Computed properties of Hf2CrN3 (P-3m1)

The starting structure is that of HfN (Fm-3m), with 1/3 of the Hf replaced by Cr in one ordered arrangement.

How was it computed?
Quantum ESPRESSO relaxed the cell in PBE, with GBRV 1.5 ultrasoft PBE pseudopotentials, cutoffs of 45 Ry for the orbitals and 360 Ry for the density, and Gaussian smearing of 0.1 eV. A copy was also relaxed with the machine-learned potential PET-OMat-S.

Computing times, on virtual CPUs of a shared server
Method | k-points | One run
PBE (Quantum ESPRESSO) | 14×14×5 | 96 s on 8 CPUs
rSCAN (VASP) | 14×14×5 | not given
PET-OMat-S | n/a | under 1 s on 1 CPU
One run is the wall time to compute the 6-atom cell from scratch, at fixed geometry with those k-points, plus any analysis of its bands, orbitals and charges, which differs between methods.

The density of states is a broadened average over interpolated bands, and can be 20% or more from the value at the Fermi level itself. The spins were started parallel, and another order may lie lower.

Where are the atoms?
data_Hf2CrN3
_symmetry_space_group_name_H-M 'P-3m1'
_symmetry_Int_Tables_number 164
_cell_length_a 3.169
_cell_length_b 3.169
_cell_length_c 7.395
_cell_angle_alpha 90
_cell_angle_beta 90
_cell_angle_gamma 120
loop_
_atom_site_label
_atom_site_fract_x
_atom_site_fract_y
_atom_site_fract_z
N1 0 0 0.5
N2 0.3333 0.6667 0.1479
Cr1 0 0 0
Hf1 0.6667 0.3333 0.3182

What is known of its stability?
At 0 K, PET-OMat-S finds no imaginary vibration in a supercell of 24 atoms.

What does the calculation predict?
Formation energy (eV/atom): PBE gives −1.285, PET-OMat-S gives −1.360
Bulk modulus (GPa): PET-OMat-S gives 248
Density of states within 0.4 eV of E_F (states/eV per atom): PBE gives 0.32